Computed properties of Ta3Co4Ge2Si2 (Immm)

Ta3Co4Ge2Si2 was modelled from Zr3Co4Ge2Si2 (Immm) by replacing Zr by Ta.

Our DFT code relaxed the cell in r2SCAN, with our DFT code's soft PAW datasets, plane waves to 500 eV, Gaussian smearing of 0.1 eV. A copy was also relaxed with the hybrid HSE06 (our DFT code) and PBEsol (our DFT code).

Computing times, on virtual CPUs of a shared AMD EPYC server
Method | k-points | One run
r2SCAN (our DFT code) | 9×9×9 | 2.4 min on 1 CPU
PBEsol (our DFT code) | 9×9×9 | 96 s on 1 CPU
mBEEF (VASP) | 9×9×9 | not given
r2SCAN+rVV10 (our DFT code) | 9×9×9 | 62 s on 2 CPUs
HSE06 (our DFT code) | 9×9×9 | 55 s on 16 CPUs
HISS (our DFT code) | 9×9×9 | 64 s on 16 CPUs
One run is the wall time to compute the 11-atom cell from scratch, at fixed geometry with those k-points, plus any analysis of its bands, orbitals and charges, which differs between methods.

The properties listed below are for a state with no moment on Co. HSE06 tends to make a metal's bands too wide and its moments too large, so a GGA is often nearer to measurement. The density of states is a broadened average over interpolated bands, and can be 20% or more from the value at the Fermi level itself.

The crystal is orthorhombic (Immm). Its primitive cell in extended XYZ format, in Å:
11
Lattice="-3.7101 0 0 0 6.3569 0 1.855 -3.1784 -6.1463" pbc="T T T"
Si -1.855 3.178 -3.529
Si 0 0 -2.618
Co -1.855 5.075 -2.218
Co 0 -1.897 -3.929
Co -1.855 1.282 -2.218
Co 0 1.897 -3.929
Ge -1.855 4.466 0
Ge -1.855 1.891 0
Ta 0 0 0
Ta 0 3.178 -1.586
Ta -1.855 0 -4.561

At 0 K, PBEsol finds no imaginary vibration at the zone centre.

Property | Method and value
Formation energy (eV/atom) | r2SCAN gives −0.416, HSE06 gives −0.327, PBEsol gives −0.553
Volume per atom (Å³) | r2SCAN gives 13.18, HSE06 gives 13.05, PBEsol gives 13.07
Bulk modulus (GPa) | r2SCAN gives 230, PBEsol gives 231
Density of states within 0.4 eV of E_F (states/eV per atom) | r2SCAN gives 0.47, HSE06 gives 0.29, PBEsol gives 0.53
Shear modulus (GPa) | r2SCAN gives 126, PBEsol gives 121
Debye temperature from elasticity (K) | r2SCAN gives 469, PBEsol gives 459

It has no band gap in r2SCAN, and the states at the Fermi level are mainly Co d and Ta d. It has none in HSE06 or HISS either.